InBN2 (Cmm2)

InBN2 was derived from AlBN2 (Cmm2; itself made from BN by substitution) by replacing Al by In.

rev-vdW-DF2: plane-wave DFT (VASP), gave the structure
HSE06@PBE: hybrid DFT (GPAW), at the rev-vdW-DF2 geometry

Computing times, on virtual CPUs of a shared server
Method | k-points | One run
rev-vdW-DF2 (VASP) | 13×13×7 | not given
HSE06@PBE (GPAW) | 7×7×4 | 11 min on 2 CPUs
One run is the wall time to compute the 4-atom cell from scratch, at fixed geometry with those k-points, plus any analysis of its bands, orbitals and charges, which differs between methods.

A machine-learned potential finds that this structure, once disturbed, distorts and gains at least 426 meV per atom.

The crystal is orthorhombic (Cmm2). Its primitive cell in fractional coordinates:
a, b, c = 3.835, 3.835, 5.505 Å; α, β, γ = 90°, 90°, 135.83°
B 0 0 0.9937
N 0 0 0.7389
N 0.5 0.5 0.1142
In 0.5 0.5 0.4865

In has 3 N at 2.00 to 2.05 Å; B has 3 N at 1.40 to 1.59 Å.

Property | rev-vdW-DF2 | HSE06@PBE
Band gap (eV) | 0.08 | 1.01
Formation energy (eV/atom) | 0.034 | n/a
Volume per atom (Å³) | 14.10 | n/a

The rev-vdW-DF2 gap is so narrow that the bands may be crossed or inverted.

In rev-vdW-DF2 it is unstable against its elements.